Crystal record: MnRu3Al2 (P4/mmm)

MnRu3Al2 was built from MnCo3Al2 (P4/mmm) by replacing Co by Ru.

PBEsol: plane-wave DFT (VASP), gave the structure
SevenNet-l3i5: machine-learned potential, relaxed for itself

Computing times, on virtual CPUs of a shared Intel Xeon server
Method | k-points | One run
PBEsol (VASP) | 12×12×4 | not given
SCAN (GPAW) | 12×12×4 | 3.1 min on 8 CPUs
OFR2 (VASP) | 12×12×4 | not given
SevenNet-l3i5 | n/a | under 1 s on 1 CPU
PBEsol+DMFT (w2dynamics) | 18×18×6 | not given
One run is the wall time to compute the 6-atom cell from scratch, at fixed geometry with those k-points, plus any analysis of its bands, orbitals and charges, which differs between methods. DMFT's k-points and times are for primitive cells, which can have fewer atoms, and one run covers its bands and all the iterations of its loop.

The formation energy's elemental references include antiferromagnetic fcc Mn. The anisotropy is the energy with the spins across an axis, as a mean over such directions, less that with them along it. Here that axis is the crystal's main axis of symmetry. It is the spin-orbit part alone, with no dipolar or shape energy, for a perfectly ordered crystal at 0 K, from the magnetic force theorem on a finer k-mesh than the one listed (in the first method, 22×22×7). In tests on 17 metals, PBEsol gave the measured sign for 16, but came within a factor of two for only 10. Bulk MnRu3Al2 was computed with parallel spins. At its relaxed geometry under PBEsol, the lower of two antiparallel starts ends about 40 meV per magnetic atom lower, so the moment, gap and stability given are not the ground state's.

The crystal is tetragonal (P4/mmm). Its primitive cell in extended XYZ format, in Å:
6
Lattice="2.9509 0 0 0 2.9509 0 0 0 8.9454" pbc="T T T"
Al 0 0 3
Al 0 0 5.945
Mn 0 0 0
Ru 1.475 1.475 4.473
Ru 1.475 1.475 1.445
Ru 1.475 1.475 7.5

Property | PBEsol | SevenNet-l3i5
Formation energy (eV/atom) | −0.429 | −0.520
Spin moment per atom (μB) | 0.36 | n/a
Volume per atom (Å³) | 12.98 | 13.39
Magnetocrystalline anisotropy per volume (positive for an easy axis), in MJ/m³ | 0.01 | n/a

It has no band gap in PBEsol, and the states at the Fermi level are mainly Ru d and Mn d. With levels on about a quarter more k-points along each axis than its usual fine mesh, PBEsol gives a magnetocrystalline anisotropy per volume (positive for an easy axis) of 0.23 MJ/m³. Dynamical mean-field theory (PBEsol+DMFT in w2dynamics; U = 6 eV and J = 0.76 eV on Mn d; U = 4.7 eV and J = 0.62 eV on Ru d) describes the paramagnet at 600 K. Such results depend on U and J. The paramagnet is a bad metal, in which d electrons of Mn scatter too strongly to form quasiparticles, so it has no mass enhancement. It has unscreened d moments of up to 2.6 μB.

At 0 K, PBEsol finds no imaginary vibration at the zone centre.